Computed properties of PtCu3Al4 (P4/mmm)

The starting structure is that of PtNi3Al4 (P4/mmm), with Ni replaced by Cu.

GPAW relaxed the cell in PBEsol, with GPAW's PBE PAW data sets, plane waves to 550 eV, Gaussian smearing of 0.1 eV. A copy was also relaxed with the machine-learned potential PET-MAD-S 1.6.

Computing times, on virtual CPUs of a shared server
Method | k-points | One run
PBEsol (GPAW) | 12×12×4 | 2.3 min on 2 CPUs
LAK (VASP) | 12×12×4 | not given
PET-MAD-S 1.6 | n/a | under 1 s on 1 CPU
One run is the wall time to compute the 8-atom cell from scratch, at fixed geometry with those k-points, plus any analysis of its bands, orbitals and charges, which differs between methods.

A machine-learned potential finds that this structure, once disturbed, distorts and gains at least 13 meV per atom. The density of states is a broadened average over interpolated bands, and can be 20% or more from the value at the Fermi level itself.

data_PtCu3Al4
_symmetry_space_group_name_H-M 'P4/mmm'
_symmetry_Int_Tables_number 123
_cell_length_a 3.092
_cell_length_b 3.092
_cell_length_c 11.25
_cell_angle_alpha 90
_cell_angle_beta 90
_cell_angle_gamma 90
loop_
_atom_site_label
_atom_site_fract_x
_atom_site_fract_y
_atom_site_fract_z
Al1 0 0 0.1298
Al2 0 0 0.3762
Cu1 0.5 0.5 0.2571
Cu2 0.5 0.5 0.5
Pt1 0.5 0.5 0

Formation energy (eV/atom): PBEsol gives −0.378, PET-MAD-S 1.6 gives −0.394
Volume per atom (Å³): PBEsol gives 13.45, PET-MAD-S 1.6 gives 13.42
Density of states at E_F (states/eV per atom): PBEsol gives 0.26

It has no band gap in PBEsol. The force field EAM disagrees on the volume per atom, giving 14.76 Å³.

At 0 K, PET-MAD-S 1.6 finds almost no stiffness against one strain.